Relaxed structures: FeCo10Ni

In FeCo10Ni, a fraction x of the Fe atoms was replaced by Mn. Every composition used one cell of 24 atoms with 2 of these sites, and the atoms and the lattice relaxed.

MnCo10Ni (Pmm2), spin-polarized, relaxed in PBEsol (doubtful):
{"group": "Pmm2", "cell": {"a": 2.451, "b": 11.841, "c": 4.256}, "sites": [["Co", "1b", 0, 0.5, 0.8345], ["Co", "1c", 0.5, 0, 0.6641], ["Co", "2g", 0, 0.168, 0.8331], ["Co", "2g", 0, 0.335, 0.1677], ["Co", "2h", 0.5, 0.1682, 0.3331], ["Co", "2h", 0.5, 0.334, 0.6663], ["Mn", "1d", 0.5, 0.5, 0.336], ["Ni", "1a", 0, 0, 0.1652]]}

MnCo10Ni (Pmm2), spin-polarized, relaxed in HSE06 (doubtful):
{"group": "Pmm2", "cell": {"a": 2.536, "b": 13.073, "c": 4.432}, "sites": [["Co", "1b", 0, 0.5, 0.8583], ["Co", "1c", 0.5, 0, 0.6251], ["Co", "2g", 0, 0.1693, 0.8402], ["Co", "2g", 0, 0.3301, 0.1729], ["Co", "2h", 0.5, 0.1592, 0.3335], ["Co", "2h", 0.5, 0.3335, 0.6719], ["Mn", "1d", 0.5, 0.5, 0.3568], ["Ni", "1a", 0, 0, 0.1228]]}
